Relaxed structures: Nb5Mo4Co

Films of Nb5Mo4Co with (110) faces were cut to different thicknesses. Each has the bulk's composition, and bare surfaces. The in-plane lattice was held at the bulk's, and all atoms relaxed.

The (110) surface of Nb5Mo4Co (P4/mmm), 4.5 Å film, relaxed in r2SCAN:
20
Lattice="15.7741 0 0 0 4.534 0 0 0 15.2503" pbc="T T F"
Mo 1.58 0 6.601
Mo 4.788 0 6.608
Mo 10.986 0 6.608
Mo 14.194 0 6.601
Nb 0 2.267 6.579
Nb 3.219 2.267 6.57
Nb 6.354 2.267 6.588
Nb 9.421 2.267 6.588
Nb 12.555 2.267 6.57
Co 7.887 0 6.815
Co 7.887 2.267 8.435
Mo 1.58 2.267 8.649
Mo 4.788 2.267 8.642
Mo 10.986 2.267 8.642
Mo 14.194 2.267 8.649
Nb 0 0 8.671
Nb 3.219 0 8.68
Nb 6.354 0 8.662
Nb 9.421 0 8.662
Nb 12.555 0 8.68

The (110) surface of Nb5Mo4Co (P4/mmm), 4.5 Å film, relaxed in PBEsol:
20
Lattice="15.6502 0 0 0 4.5007 0 0 0 15.2503" pbc="T T F"
Mo 1.569 0 6.616
Mo 4.748 0 6.615
Mo 10.902 0 6.615
Mo 14.081 0 6.616
Nb 0 2.25 6.575
Nb 3.194 2.25 6.573
Nb 6.305 2.25 6.587
Nb 9.346 2.25 6.587
Nb 12.456 2.25 6.573
Co 7.825 0 6.812
Co 7.825 2.25 8.439
Mo 1.569 2.25 8.634
Mo 4.748 2.25 8.635
Mo 10.902 2.25 8.635
Mo 14.081 2.25 8.634
Nb 0 0 8.675
Nb 3.194 0 8.678
Nb 6.305 0 8.663
Nb 9.346 0 8.663
Nb 12.456 0 8.678

The (110) surface of Nb5Mo4Co (P4/mmm), 6.8 Å film, spin-polarized, relaxed in r2SCAN:
30
Lattice="15.7741 0 0 0 4.534 0 0 0 17.5007" pbc="T T F"
Mo 1.556 0 6.502
Mo 4.746 0 6.527
Mo 11.028 0 6.527
Mo 14.218 0 6.502
Nb 0 2.267 6.484
Nb 3.168 2.267 6.515
Nb 12.606 2.267 6.515
Nb 6.325 2.267 6.552
Nb 9.449 2.267 6.552
Co 7.887 0 6.75
Nb 0 0 8.75
Nb 3.207 0 8.75
Nb 6.362 0 8.75
Nb 9.412 0 8.75
Nb 12.567 0 8.75
Mo 1.601 2.267 8.75
Mo 4.818 2.267 8.75
Co 7.887 2.267 8.75
Mo 10.956 2.267 8.75
Mo 14.173 2.267 8.75
Co 7.887 0 10.751
Nb 6.325 2.267 10.949
Nb 9.449 2.267 10.949
Mo 1.556 0 10.999
Mo 4.746 0 10.973
Mo 11.028 0 10.973
Mo 14.218 0 10.999
Nb 0 2.267 11.017
Nb 3.168 2.267 10.986
Nb 12.606 2.267 10.986

The (110) surface of Nb5Mo4Co (P4/mmm), 6.8 Å film, spin-polarized, relaxed in PBEsol:
30
Lattice="15.6502 0 0 0 4.5007 0 0 0 17.5007" pbc="T T F"
Mo 1.551 0 6.534
Mo 14.099 0 6.534
Nb 0 2.25 6.503
Nb 3.16 2.25 6.534
Nb 12.49 2.25 6.534
Mo 4.718 0 6.558
Mo 10.933 0 6.558
Nb 6.292 2.25 6.57
Nb 9.358 2.25 6.57
Co 7.825 0 6.83
Nb 0 0 8.75
Nb 3.188 0 8.75
Nb 6.336 0 8.75
Nb 9.315 0 8.75
Nb 12.462 0 8.75
Mo 1.591 2.25 8.75
Mo 4.8 2.25 8.75
Co 7.825 2.25 8.75
Mo 10.85 2.25 8.75
Mo 14.059 2.25 8.75
Co 7.825 0 10.671
Mo 4.718 0 10.942
Mo 10.933 0 10.942
Nb 6.292 2.25 10.931
Nb 9.358 2.25 10.931
Mo 1.551 0 10.967
Mo 14.099 0 10.967
Nb 0 2.25 10.998
Nb 3.16 2.25 10.967
Nb 12.49 2.25 10.967

The (110) surface of Nb5Mo4Co (P4/mmm), 9.0 Å film, spin-polarized, relaxed in r2SCAN:
40
Lattice="15.7741 0 0 0 4.534 0 0 0 19.751" pbc="T T F"
Mo 1.578 0 6.501
Mo 4.777 0 6.516
Mo 10.998 0 6.516
Mo 14.196 0 6.501
Nb 0 2.267 6.508
Nb 3.201 2.267 6.517
Nb 12.574 2.267 6.517
Nb 6.329 2.267 6.565
Nb 9.445 2.267 6.565
Co 7.887 0 6.747
Nb 0 0 8.728
Nb 3.201 0 8.721
Nb 6.376 0 8.745
Nb 9.398 0 8.745
Nb 12.573 0 8.721
Mo 1.598 2.267 8.718
Mo 4.809 2.267 8.728
Mo 10.965 2.267 8.728
Mo 14.176 2.267 8.718
Co 7.887 2.267 8.765
Mo 1.598 0 11.033
Mo 4.809 0 11.023
Co 7.887 0 10.986
Mo 10.965 0 11.023
Mo 14.176 0 11.033
Nb 0 2.267 11.023
Nb 3.201 2.267 11.03
Nb 6.376 2.267 11.006
Nb 9.398 2.267 11.006
Nb 12.573 2.267 11.03
Co 7.887 2.267 13.004
Nb 0 0 13.243
Nb 3.201 0 13.234
Nb 6.329 0 13.186
Nb 9.445 0 13.186
Nb 12.574 0 13.234
Mo 1.578 2.267 13.25
Mo 4.777 2.267 13.235
Mo 10.998 2.267 13.235
Mo 14.196 2.267 13.25

The (110) surface of Nb5Mo4Co (P4/mmm), 9.0 Å film, spin-polarized, relaxed in PBEsol:
40
Lattice="15.6502 0 0 0 4.5007 0 0 0 19.751" pbc="T T F"
Mo 1.565 0 6.541
Mo 14.086 0 6.541
Nb 0 2.25 6.534
Nb 3.198 2.25 6.545
Nb 12.452 2.25 6.545
Mo 4.743 0 6.563
Mo 10.907 0 6.563
Nb 6.304 2.25 6.599
Nb 9.346 2.25 6.599
Co 7.825 0 6.838
Nb 0 0 8.739
Nb 3.185 0 8.733
Nb 6.343 0 8.747
Nb 9.307 0 8.747
Nb 12.466 0 8.733
Mo 1.588 2.25 8.729
Mo 4.789 2.25 8.742
Mo 10.861 2.25 8.742
Mo 14.062 2.25 8.729
Co 7.825 2.25 8.832
Co 7.825 0 10.919
Mo 1.588 0 11.022
Mo 4.789 0 11.009
Mo 10.861 0 11.009
Mo 14.062 0 11.022
Nb 0 2.25 11.012
Nb 3.185 2.25 11.018
Nb 6.343 2.25 11.004
Nb 9.307 2.25 11.004
Nb 12.466 2.25 11.018
Co 7.825 2.25 12.913
Nb 0 0 13.217
Nb 3.198 0 13.206
Nb 6.304 0 13.152
Nb 9.346 0 13.152
Nb 12.452 0 13.206
Mo 1.565 2.25 13.21
Mo 4.743 2.25 13.188
Mo 10.907 2.25 13.188
Mo 14.086 2.25 13.21
